Relaxed structures: Ca2PtP

In Ca2PtP, every Ca atom was replaced by Sr or Y. Each began in the structure of Ca2PtP, and the atoms and the lattice relaxed within its symmetry.

Ca2PtP (Amm2), relaxed in LDA (VASP):
{"group": "Amm2", "cell": {"a": 4.25, "b": 4.221, "c": 9.659}, "sites": [["Ca", "2a", 0, 0, 0.9998], ["Ca", "2b", 0.5, 0, 0.2901], ["P", "2b", 0.5, 0, 0.5915], ["Pt", "2a", 0, 0, 0.7005]]}

Ca2PtP (Amm2), relaxed in BEEF-vdW (VASP):
{"group": "Amm2", "cell": {"a": 4.359, "b": 4.289, "c": 10.069}, "sites": [["Ca", "2a", 0, 0, 0.0019], ["Ca", "2b", 0.5, 0, 0.2882], ["P", "2b", 0.5, 0, 0.5893], ["Pt", "2a", 0, 0, 0.7026]]}

Ca2PtP (Amm2), relaxed in SCAN (GPAW):
{"group": "Amm2", "cell": {"a": 4.293, "b": 4.338, "c": 9.785}, "sites": [["Ca", "2a", 0, 0, 0.9997], ["Ca", "2b", 0.5, 0, 0.7104], ["P", "2b", 0.5, 0, 0.4055], ["Pt", "2a", 0, 0, 0.3025]]}

Ca2PtP (Amm2), relaxed in HSE06 (our DFT code):
{"group": "Amm2", "cell": {"a": 4.348, "b": 4.386, "c": 9.747}, "sites": [["Ca", "2a", 0, 0, 0.0009], ["Ca", "2b", 0.5, 0, 0.7097], ["P", "2b", 0.5, 0, 0.4035], ["Pt", "2a", 0, 0, 0.3041]]}

Ca2PtP (Amm2), relaxed in vdW-DF2 (SIESTA) (doubtful: it relaxed to a cell whose proportions differ from the given one's by over 8%):
{"group": "Amm2", "cell": {"a": 4.325, "b": 4.243, "c": 10.566}, "sites": [["Ca", "2a", 0, 0, 0.005], ["Ca", "2b", 0.5, 0, 0.2855], ["P", "2b", 0.5, 0, 0.5759], ["Pt", "2a", 0, 0, 0.7155]]}

Sr2PtP (Amm2), relaxed in PBEsol (our DFT code):
{"group": "Amm2", "cell": {"a": 4.366, "b": 4.542, "c": 10.327}, "sites": [["P", "2b", 0.5, 0, 0.4029], ["Pt", "2a", 0, 0, 0.3059], ["Sr", "2a", 0, 0, 0.9999], ["Sr", "2b", 0.5, 0, 0.7095]]}

Sr2PtP (Amm2), relaxed in LDA (VASP):
{"group": "Amm2", "cell": {"a": 4.335, "b": 4.494, "c": 10.224}, "sites": [["P", "2b", 0.5, 0, 0.404], ["Pt", "2a", 0, 0, 0.3047], ["Sr", "2a", 0, 0, 0.0002], ["Sr", "2b", 0.5, 0, 0.7091]]}

Sr2PtP (Amm2), relaxed in BEEF-vdW (VASP):
{"group": "Amm2", "cell": {"a": 4.465, "b": 4.556, "c": 10.659}, "sites": [["P", "2b", 0.5, 0, 0.4063], ["Pt", "2a", 0, 0, 0.3028], ["Sr", "2a", 0, 0, 0.9974], ["Sr", "2b", 0.5, 0, 0.7116]]}

Sr2PtP (Amm2), relaxed in SCAN (GPAW):
{"group": "Amm2", "cell": {"a": 4.381, "b": 4.58, "c": 10.421}, "sites": [["P", "2b", 0.5, 0, 0.4025], ["Pt", "2a", 0, 0, 0.3068], ["Sr", "2a", 0, 0, 0.9989], ["Sr", "2b", 0.5, 0, 0.7099]]}

Sr2PtP (Amm2), relaxed in HSE06 (our DFT code):
{"group": "Amm2", "cell": {"a": 4.421, "b": 4.611, "c": 10.415}, "sites": [["P", "2b", 0.5, 0, 0.401], ["Pt", "2a", 0, 0, 0.3081], ["Sr", "2a", 0, 0, 0.9994], ["Sr", "2b", 0.5, 0, 0.7096]]}

Sr2PtP (Amm2), relaxed in vdW-DF2 (SIESTA):
{"group": "Amm2", "cell": {"a": 4.555, "b": 4.508, "c": 11.052}, "sites": [["P", "2b", 0.5, 0, 0.5825], ["Pt", "2a", 0, 0, 0.7085], ["Sr", "2a", 0, 0, 0.0051], ["Sr", "2b", 0.5, 0, 0.2858]]}

Y2PtP (Amm2), relaxed in PBEsol (our DFT code):
{"group": "Amm2", "cell": {"a": 4.134, "b": 3.866, "c": 10.469}, "sites": [["P", "2b", 0.5, 0, 0.5621], ["Pt", "2a", 0, 0, 0.7295], ["Y", "2a", 0, 0, 0.0062], ["Y", "2b", 0.5, 0, 0.2841]]}

Y2PtP (Amm2), relaxed in LDA (VASP):
{"group": "Amm2", "cell": {"a": 4.114, "b": 3.833, "c": 10.388}, "sites": [["P", "2b", 0.5, 0, 0.5614], ["Pt", "2a", 0, 0, 0.7301], ["Y", "2a", 0, 0, 0.0063], ["Y", "2b", 0.5, 0, 0.284]]}

Y2PtP (Amm2), relaxed in BEEF-vdW (VASP):
{"group": "Amm2", "cell": {"a": 4.218, "b": 3.891, "c": 10.647}, "sites": [["P", "2b", 0.5, 0, 0.5572], ["Pt", "2a", 0, 0, 0.734], ["Y", "2a", 0, 0, 0.0074], ["Y", "2b", 0.5, 0, 0.2833]]}

Y2PtP (Amm2), relaxed in SCAN (GPAW):
{"group": "Amm2", "cell": {"a": 4.149, "b": 3.912, "c": 10.529}, "sites": [["P", "2b", 0.5, 0, 0.5608], ["Pt", "2a", 0, 0, 0.7321], ["Y", "2a", 0, 0, 0.0064], ["Y", "2b", 0.5, 0, 0.2826]]}

Y2PtP (Amm2), relaxed in HSE06 (our DFT code):
{"group": "Amm2", "cell": {"a": 4.172, "b": 3.901, "c": 10.57}, "sites": [["P", "2b", 0.5, 0, 0.562], ["Pt", "2a", 0, 0, 0.73], ["Y", "2a", 0, 0, 0.0063], ["Y", "2b", 0.5, 0, 0.2837]]}

Y2PtP (Amm2), relaxed in vdW-DF2 (SIESTA):
{"group": "Amm2", "cell": {"a": 4.323, "b": 3.951, "c": 11.024}, "sites": [["P", "2b", 0.5, 0, 0.5468], ["Pt", "2a", 0, 0, 0.7449], ["Y", "2a", 0, 0, 0.0091], ["Y", "2b", 0.5, 0, 0.2812]]}

Y2PtP (Amm2), held on the lattice of Ca2PtP, relaxed in r2SCAN (our DFT code):
{"group": "Amm2", "cell": {"a": 4.323, "b": 4.326, "c": 9.817}, "sites": [["P", "2b", 0.5, 0, 0.4339], ["Pt", "2a", 0, 0, 0.2744], ["Y", "2a", 0, 0, 0.9927], ["Y", "2b", 0.5, 0, 0.717]]}

Y2PtP (Amm2), held on the lattice of Ca2PtP, relaxed in PBEsol (our DFT code):
{"group": "Amm2", "cell": {"a": 4.282, "b": 4.288, "c": 9.76}, "sites": [["P", "2b", 0.5, 0, 0.4311], ["Pt", "2a", 0, 0, 0.2783], ["Y", "2a", 0, 0, 0.9932], ["Y", "2b", 0.5, 0, 0.7155]]}

Y2PtP (Amm2), held on the lattice of Ca2PtP, relaxed in LDA (VASP):
{"group": "Amm2", "cell": {"a": 4.25, "b": 4.219, "c": 9.663}, "sites": [["P", "2b", 0.5, 0, 0.5678], ["Pt", "2a", 0, 0, 0.7227], ["Y", "2a", 0, 0, 0.0075], ["Y", "2b", 0.5, 0, 0.2839]]}

Y2PtP (Amm2), held on the lattice of Ca2PtP, relaxed in BEEF-vdW (VASP):
{"group": "Amm2", "cell": {"a": 4.359, "b": 4.289, "c": 10.069}, "sites": [["P", "2b", 0.5, 0, 0.5613], ["Pt", "2a", 0, 0, 0.7295], ["Y", "2a", 0, 0, 0.0084], ["Y", "2b", 0.5, 0, 0.2826]]}

Y2PtP (Amm2), held on the lattice of Ca2PtP, relaxed in SCAN (GPAW):
{"group": "Amm2", "cell": {"a": 4.293, "b": 4.339, "c": 9.783}, "sites": [["P", "2b", 0.5, 0, 0.432], ["Pt", "2a", 0, 0, 0.2764], ["Y", "2a", 0, 0, 0.9931], ["Y", "2b", 0.5, 0, 0.7166]]}

Y2PtP (Amm2), held on the lattice of Ca2PtP, relaxed in HSE06 (our DFT code):
{"group": "Amm2", "cell": {"a": 4.348, "b": 4.387, "c": 9.747}, "sites": [["P", "2b", 0.5, 0, 0.4305], ["Pt", "2a", 0, 0, 0.2791], ["Y", "2a", 0, 0, 0.9932], ["Y", "2b", 0.5, 0, 0.7153]]}

Y2PtP (Amm2), held on the lattice of Ca2PtP, relaxed in vdW-DF2 (SIESTA) (doubtful: it relaxed to a cell whose proportions differ from the given one's by over 8%):
{"group": "Amm2", "cell": {"a": 4.324, "b": 4.242, "c": 10.568}, "sites": [["P", "2b", 0.5, 0, 0.5502], ["Pt", "2a", 0, 0, 0.741], ["Y", "2a", 0, 0, 0.0088], ["Y", "2b", 0.5, 0, 0.2819]]}
